Crystal record: Rh4As4TeSe3 (R3)

Rh4As4TeSe3 was derived from RhAsTe (P213) by replacing 75% of the Te by Se in an ordered pattern.

Our DFT code relaxed the cell in HSE06, with our DFT code's soft PAW datasets, plane waves to 420 eV, Gaussian smearing of 0.02 eV, and energies, forces and stresses corrected to twice the k-points along each axis by r2SCAN's change. A copy was also relaxed with r2SCAN (our DFT code) and the machine-learned potential PET-OMAD-S.

Computing times, on virtual CPUs of a shared AMD EPYC server
Method | k-points | One run
HSE06 (our DFT code) | 3×3×3 | 68 s on 2 CPUs
r2SCAN (our DFT code) | 4×4×4 | 59 s on 1 CPU
SCAN0 (VASP) | 3×3×3 | not given
PET-OMAD-S | n/a | under 1 s on 1 CPU
One run is the wall time to compute the 12-atom cell from scratch, at fixed geometry with those k-points, plus any analysis of its bands, orbitals and charges, which differs between methods. Semilocal runs correct the energies, forces and stresses of HSE06 (our DFT code) and SCAN0 (VASP) for a coarse k-mesh, and a single run's time leaves them out.

Spin-orbit coupling is left out of the properties listed below, though the crystal holds Te. The HSE06 k-mesh is coarse, which can put its gap about 0.05 eV off.

data_Rh4As4TeSe3
_symmetry_space_group_name_H-M 'R3'
_symmetry_Int_Tables_number 146
_cell_length_a 8.511
_cell_length_b 8.511
_cell_length_c 10.298
_cell_angle_alpha 90
_cell_angle_beta 90
_cell_angle_gamma 120
loop_
_atom_site_label
_atom_site_fract_x
_atom_site_fract_y
_atom_site_fract_z
As1 0.0878 0.4101 0.0432
As2 0 0 0.8757
Rh1 0.4989 0.0076 0.248
Rh2 0 0 0.2542
Se1 0.2452 0.2555 0.1226
Te1 0 0 0.629

At 0 K, PBEsol in our DFT code finds no imaginary vibration at the zone centre. Its HSE06 energy of mixing from RhAsTe and RhAsSe in the P213 structure is +20 meV/atom.

Property | HSE06 | r2SCAN | PET-OMAD-S
Band gap (eV) | 1.26 | 0.82 | n/a
Formation energy (eV/atom) | −0.767 | −0.621 | −0.562
Volume per atom (Å³) | 17.95 | 18.30 | 17.90
Bulk modulus (GPa) | 146 | 138 | 135
Harmonic-mean electron mass (m_e) | n/a | 0.461 | n/a

In HSE06 the gap is indirect. SCAN0 typically makes a semiconductor's gap 0.7 eV too wide. The hybrid SCAN0 in the program VASP disagrees on the band gap, giving 2.14 eV.